Tetragonal Ta5Nb4Ru from first principles

The starting structure is a calculated one from the Alexandria database (agm003639537).

Method
Our DFT code relaxed the cell in r2SCAN, with our DFT code's soft PAW datasets, plane waves to 500 eV, Gaussian smearing of 0.1 eV. That geometry also served for the hybrid HSE06 (our DFT code). A copy was also relaxed with PBEsol (our DFT code) and the machine-learned potential PET-MAD-S 1.6.

Computing times, on virtual CPUs of a shared AMD EPYC server
Method | k-points | One run
r2SCAN (our DFT code) | 9×9×2 | 58 s on 1 CPU
r2SCAN (VASP) | 9×9×2 | not given
PBEsol (our DFT code) | 9×9×2 | 33 s on 1 CPU
MS0 (VASP) | 9×9×2 | not given
r2SCAN+SOC (our DFT code) | 9×9×2 | 74 s on 2 CPUs
HSE06 (our DFT code) | 9×9×2 | 65 s on 6 CPUs
PET-MAD-S 1.6 | n/a | under 1 s on 1 CPU
One run is the wall time to compute the 10-atom cell from scratch, at fixed geometry with those k-points, plus any analysis of its bands, orbitals and charges, which differs between methods.

HSE06 tends to make a metal's bands too wide and its moments too large, so a GGA is often nearer to measurement. The density of states is a broadened average over interpolated bands, and can be 20% or more from the value at the Fermi level itself.

Structure
The crystal is tetragonal (P4/mmm). Its primitive cell in extended XYZ format, in Å:
10
Lattice="3.2525 0 0 0 3.2525 0 0 0 16.5412" pbc="T T T"
Nb 1.626 1.626 1.68
Nb 1.626 1.626 14.861
Nb 1.626 1.626 5.028
Nb 1.626 1.626 11.513
Ru 1.626 1.626 8.271
Ta 0 0 0
Ta 0 0 3.382
Ta 0 0 13.159
Ta 0 0 6.703
Ta 0 0 9.838

Properties
Property | Method and value
Formation energy (eV/atom) | r2SCAN gives −0.112, PBEsol gives −0.101, PET-MAD-S 1.6 gives −0.095
Volume per atom (Å³) | r2SCAN gives 17.50, PBEsol gives 17.11, PET-MAD-S 1.6 gives 17.60
Bulk modulus (GPa) | PBEsol gives 209, PET-MAD-S 1.6 gives 140
Density of states at E_F (states/eV per atom) | r2SCAN gives 1.03, HSE06 gives 0.89, PBEsol gives 1.03
Shear modulus (GPa) | PBEsol gives 62, PET-MAD-S 1.6 gives 47
Debye temperature from elasticity (K) | PBEsol gives 280, PET-MAD-S 1.6 gives 244

It has no band gap in r2SCAN, and the states at the Fermi level are mainly Ta d and Nb d. It has none in HSE06 either.

Stability
At 0 K, PBEsol finds no imaginary vibration at the zone centre.